Relaxed structures: Co2PtNi3Si6

One point defect at a time was put into Co2PtNi3Si6: Co-on-Si antisite (site 2 of 6); Ni vacancy (site 2 of 3). The perfect cell has 24 atoms. Its lattice was held, and the atoms relaxed.

A neutral Co-on-Si antisite (site 2 of 6) in Co2PtNi3Si6 (Pm), 24-atom cell, spin-polarized, relaxed in PBE:
24
Lattice="-5.6642 3.3025 -0.0349 5.6642 3.3025 0.0349 0.7987 -3.3025 -7.7508" pbc="T T T"
Pt 2.909 1.651 -7.411
Pt 3.07 -1.651 -7.229
Ni -0.486 -0.03 -6.775
Ni 5.178 0.03 -6.74
Si 0.961 -1.651 -5.973
Si 0.963 1.651 -5.918
Si -2.589 -0.041 -5.489
Si 3.075 0.041 -5.454
Ni -1.066 1.651 -4.738
Ni 4.612 1.651 -4.629
Co 1.076 -0.085 -4.283
Co 1.076 3.388 -4.283
Si 2.567 1.651 -3.538
Si -3.031 1.651 -3.348
Si -0.972 0.049 -2.92
Si -0.972 3.253 -2.92
Ni 0.591 1.651 -2.413
Ni 0.568 4.954 -2.111
Co -3.046 3.453 -1.853
Co 2.618 3.152 -1.818
Co -1.405 1.651 -1.036
Si -1.447 4.954 -0.949
Si 0.499 0.184 -0.573
Si 0.499 3.118 -0.573

A neutral Ni vacancy (site 2 of 3) in Co2PtNi3Si6 (Pm), 24-atom cell, relaxed in PBE:
23
Lattice="-5.6642 3.3025 -0.0349 5.6642 3.3025 0.0349 0.7987 -3.3025 -7.7508" pbc="T T T"
Pt 3.047 -1.651 -7.279
Pt 3.05 1.651 -7.272
Ni -0.448 0.033 -6.8
Ni 5.216 -0.033 -6.765
Si 0.951 -1.651 -5.947
Si 0.982 1.651 -5.9
Si -2.546 0.036 -5.452
Si 3.118 -0.036 -5.417
Ni 4.591 1.651 -4.694
Co 1.049 0.004 -4.256
Co 1.049 3.299 -4.256
Si -3.102 1.651 -3.52
Si 2.532 1.651 -3.437
Si -1.012 0.017 -3.052
Si -1.012 3.285 -3.052
Ni 0.489 1.651 -2.222
Ni 0.493 4.954 -2.232
Co -3.038 3.269 -1.865
Co 2.626 3.336 -1.83
Si -1.46 1.651 -0.991
Si -1.485 4.954 -1.024
Si -5.057 3.285 -0.525
Si 0.607 3.32 -0.49
